Relaxed structures: CoAg

In CoAg, one Ag atom in 18 was replaced by Pd, Cd or Au. All runs used one cell of 36 atoms, in which the atoms and the lattice relaxed.

CoAg (P-3m1), spin-polarized, relaxed in PBEsol:
{"group": "P-3m1", "cell": {"a": 2.689, "c": 8.756}, "sites": [["Ag", "2d", "1/3", "2/3", 0.1416], ["Co", "2d", "1/3", "2/3", 0.6018]]}

Pd substituting for Ag in CoAg (P-3m1), 1 in 18, spin-polarized, relaxed in PBEsol:
{"group": "R3m", "cell": {"a": 8.061, "c": 26.18}, "sites": [["Ag", "3a", 0, 0, 0.3976], ["Ag", "3a", 0, 0, 0.7308], ["Ag", "9b", 0.1107, 0.2213, 0.1572], ["Ag", "9b", 0.1111, 0.5555, 0.1585], ["Ag", "9b", 0.1111, 0.2222, 0.8252], ["Ag", "18c", 0.0006, 0.3339, 0.7307], ["Co", "3a", 0, 0, 0.2434], ["Co", "3a", 0, 0, 0.5772], ["Co", "3a", 0, 0, 0.9107], ["Co", "9b", 0.1107, 0.2215, 0.3119], ["Co", "9b", 0.1108, 0.2215, 0.979], ["Co", "9b", 0.1109, 0.2219, 0.6451], ["Co", "18c", 0.0001, 0.3328, 0.2439], ["Pd", "3a", 0, 0, 0.0614]]}

Pd substituting for Ag in CoAg (P-3m1), 1 in 18, spin-polarized, relaxed in r2SCAN (doubtful: the cells may differ in a second way, such as a distortion that only some of them made, so their differences needn't come from the stated change):
{"group": "R3m", "cell": {"a": 8.16, "c": 26.468}, "sites": [["Ag", "3a", 0, 0, 0.067], ["Ag", "3a", 0, 0, 0.3941], ["Ag", "9b", 0.1106, 0.2213, 0.823], ["Ag", "9b", 0.1107, 0.5554, 0.8273], ["Ag", "9b", 0.1109, 0.2217, 0.4911], ["Ag", "18c", 0, 0.333, 0.7307], ["Co", "3a", 0, 0, 0.2467], ["Co", "3a", 0, 0, 0.5775], ["Co", "3a", 0, 0, 0.9094], ["Co", "9b", 0.1, 0.55, 0.9766], ["Co", "9b", 0.1074, 0.2147, 0.9791], ["Co", "9b", 0.1102, 0.2203, 0.6453], ["Co", "18c", 0.0085, 0.3404, 0.5779], ["Pd", "3a", 0, 0, 0.727]]}

Cd substituting for Ag in CoAg (P-3m1), 1 in 18, spin-polarized, relaxed in PBEsol:
{"group": "R3m", "cell": {"a": 8.073, "c": 26.344}, "sites": [["Ag", "3a", 0, 0, 0.6028], ["Ag", "3a", 0, 0, 0.9364], ["Ag", "9b", 0.222, 0.444, 0.8411], ["Ag", "9b", 0.2221, 0.1111, 0.8418], ["Ag", "9b", 0.2221, 0.1111, 0.5083], ["Ag", "18c", 0.0008, 0.3334, 0.6027], ["Cd", "3a", 0, 0, 0.2693], ["Co", "3a", 0, 0, 0.0893], ["Co", "3a", 0, 0, 0.4227], ["Co", "3a", 0, 0, 0.7562], ["Co", "9b", 0.2213, 0.4425, 0.022], ["Co", "9b", 0.2221, 0.4442, 0.6885], ["Co", "9b", 0.2221, 0.1111, 0.6883], ["Co", "18c", 0.0007, 0.3338, 0.4229]]}

Cd substituting for Ag in CoAg (P-3m1), 1 in 18, spin-polarized, relaxed in r2SCAN (doubtful: the cells may differ in a second way, such as a distortion that only some of them made, so their differences needn't come from the stated change):
{"group": "R3m", "cell": {"a": 8.168, "c": 26.668}, "sites": [["Ag", "3a", 0, 0, 0.3966], ["Ag", "3a", 0, 0, 0.7337], ["Ag", "9b", 0.1109, 0.5554, 0.4943], ["Ag", "9b", 0.1111, 0.2221, 0.1577], ["Ag", "9b", 0.1111, 0.2222, 0.4907], ["Ag", "18c", 0.0008, 0.3337, 0.3974], ["Cd", "3a", 0, 0, 0.0594], ["Co", "3a", 0, 0, 0.2434], ["Co", "3a", 0, 0, 0.5764], ["Co", "3a", 0, 0, 0.9141], ["Co", "9b", 0.0933, 0.5467, 0.6425], ["Co", "9b", 0.1074, 0.2148, 0.6456], ["Co", "9b", 0.1105, 0.221, 0.3113], ["Co", "18c", 0.0107, 0.3416, 0.2442]]}

Au substituting for Ag in CoAg (P-3m1), 1 in 18, spin-polarized, relaxed in PBEsol:
{"group": "R3m", "cell": {"a": 8.076, "c": 26.254}, "sites": [["Ag", "3a", 0, 0, 0.0639], ["Ag", "3a", 0, 0, 0.3975], ["Ag", "9b", 0.111, 0.2219, 0.8248], ["Ag", "9b", 0.111, 0.2221, 0.4919], ["Ag", "9b", 0.1111, 0.5556, 0.8251], ["Ag", "18c", 0.001, 0.3334, 0.0641], ["Au", "3a", 0, 0, 0.7287], ["Co", "3a", 0, 0, 0.2437], ["Co", "3a", 0, 0, 0.5774], ["Co", "3a", 0, 0, 0.9105], ["Co", "9b", 0.1103, 0.5552, 0.3118], ["Co", "9b", 0.1104, 0.2209, 0.3116], ["Co", "9b", 0.1111, 0.2221, 0.9784], ["Co", "18c", 0, 0.3331, 0.9105]]}

Au substituting for Ag in CoAg (P-3m1), 1 in 18, spin-polarized, relaxed in r2SCAN (doubtful: the cells may differ in a second way, such as a distortion that only some of them made, so their differences needn't come from the stated change):
{"group": "R3m", "cell": {"a": 8.175, "c": 26.545}, "sites": [["Ag", "3a", 0, 0, 0.3936], ["Ag", "3a", 0, 0, 0.7305], ["Ag", "9b", 0.1109, 0.2218, 0.4908], ["Ag", "9b", 0.1111, 0.2222, 0.1603], ["Ag", "9b", 0.1111, 0.2222, 0.8245], ["Ag", "18c", 0.0001, 0.3342, 0.0641], ["Au", "3a", 0, 0, 0.0644], ["Co", "3a", 0, 0, 0.2468], ["Co", "3a", 0, 0, 0.5768], ["Co", "3a", 0, 0, 0.91], ["Co", "9b", 0.0996, 0.5498, 0.9764], ["Co", "9b", 0.108, 0.2161, 0.979], ["Co", "9b", 0.1093, 0.2187, 0.6445], ["Co", "18c", 0.0081, 0.3394, 0.5778]]}
